Tetragonal LaNiSn2Ge from first principles

This crystal was modelled from SrNiSn2Ge (I4mm) by replacing Sr by La.

How was it computed?
We optimised the atoms and lattice with plane-wave r2SCAN, keeping the symmetry. For comparison we relaxed it with PBEsol.

Computing times, on virtual CPUs of a shared AMD EPYC server
Method | k-points | One run
r2SCAN | 9×9×9 | 62 s on 1 CPU
PBEsol | 9×9×9 | 46 s on 1 CPU
r2SCAN+rVV10 | 9×9×9 | 49 s on 1 CPU
HSE06 | 7×7×7 | 66 s on 4 CPUs
HISS | 7×7×7 | 72 s on 4 CPUs
One run is the wall time to compute the 5-atom cell from scratch, at fixed geometry with those k-points, plus any analysis of its bands, orbitals and charges, which differs between methods.

The properties listed below are for a state with no moment on Ni. The plasma energy is the unscreened one, from the bands' slopes on the Fermi surface, which was sampled on a fine grid of its own, and not on the k-mesh. It is not the plasmon's energy, which is shifted by transitions between bands. Among metals that have been measured, Drude fits to optical data mostly come within 10% of such values for simple and noble metals. They are up to about 40% lower for transition metals and their compounds, and lower still for strongly correlated ones. The mean over directions is a root mean square, and can be far from the value in any one direction: here the values in the basal plane and along c differ by a factor of up to 2.1. The resistivity is only the part that phonons cause in a perfect, ordered crystal, by the Boltzmann equation with harmonic phonons and no thermal expansion. In tests, half of 74 compounds measured 1.1 to 2 times r2SCAN's value, or 1.2 to 2.1 times PBEsol's, in part from their defects. A quarter measured more, carbides often several times as much, and a few about a third less than was computed. The mean over directions is the inverse of the mean conductivity, and is near a polycrystal's value.

Where are the atoms?
The crystal is tetragonal (I4mm). Its primitive cell in POSCAR format:
LaNiSn2Ge
1.0
-4.6406 0 0
0 4.6406 0
2.3203 -2.3203 -5.15
Ni Ge La Sn
1 1 1 2
Direct
0.6503 0.6503 0.3007
0.4265 0.4265 0.8529
0.9906 0.9906 0.9811
0.7525 0.2525 0.505
0.2525 0.7525 0.505

What does the calculation predict?
Property | Method and value
Formation energy (eV/atom) | r2SCAN gives −0.557, PBEsol gives −0.606
Volume per atom (Å³) | r2SCAN gives 22.18, PBEsol gives 21.59
Resistivity from phonons at 300 K (mean over directions), in μΩ cm | r2SCAN gives 20.3, PBEsol gives 19.9
Drude plasma energy (mean over directions), in eV | r2SCAN gives 4.05, PBEsol gives 3.98

It has no band gap in r2SCAN. It has none in HSE06 or HISS either.

What is known of its stability?
At 0 K, r2SCAN finds no imaginary vibration in a supercell of 135 atoms.